Crystal record: Sc4RhCu2Al (R-3m)

Sc4RhCu2Al was modelled from Sc4RhCu2Ga (R-3m) by replacing Ga by Al.

r2SCAN: meta-GGA DFT (VASP), gave the structure
PBEsol: plane-wave DFT (VASP), relaxed for itself
PET-OMat-S: machine-learned potential, relaxed for itself

Computing times, on virtual CPUs of a shared Intel Xeon server
Method | k-points | One run
r2SCAN (VASP) | 10×10×10 | not given
r2SCAN (GPAW) | 10×10×10 | 31 min on 8 CPUs
PBEsol (VASP) | 10×10×10 | not given
PET-OMat-S | n/a | under 1 s on 1 CPU
PBEsol+DMFT (w2dynamics) | 8×8×8 | not given
One run is the wall time to compute the 8-atom cell from scratch, at fixed geometry with those k-points, plus any analysis of its bands, orbitals and charges, which differs between methods. DMFT's k-points and times are for primitive cells, which can have fewer atoms, and one run covers its bands and all the iterations of its loop.

The density of states is a broadened average over interpolated bands, and can be 20% or more from the value at the Fermi level itself.

Trigonal, R-3m (No. 166, hexagonal axes), with a = 4.629 Å, c = 22.771 Å
Sc 6c (0, 0, 0.1188), 6c (0, 0, 0.3706)
Cu 6c (0, 0, 0.2416)
Al 3b (0, 0, 1/2)
Rh 3a (0, 0, 0)

Property | r2SCAN | PBEsol | PET-OMat-S
Formation energy (eV/atom) | −0.540 | −0.500 | −0.509
Volume per atom (Å³) | 17.61 | 17.15 | 17.80
Bulk modulus (GPa) | n/a | n/a | 94
Density of states at E_F (states/eV per atom) | 0.59 | 0.63 | n/a

It has no band gap in r2SCAN. Dynamical mean-field theory (PBEsol+DMFT in w2dynamics; U = 4.5 eV and J = 0.67 eV on Rh d) describes the paramagnet at 600 K. Such results depend on U and J. The paramagnet is a Fermi liquid. It has a mass enhancement of 1.0 and no large unscreened d moment.

At 0 K, PET-OMat-S finds no imaginary vibration in a supercell of 64 atoms.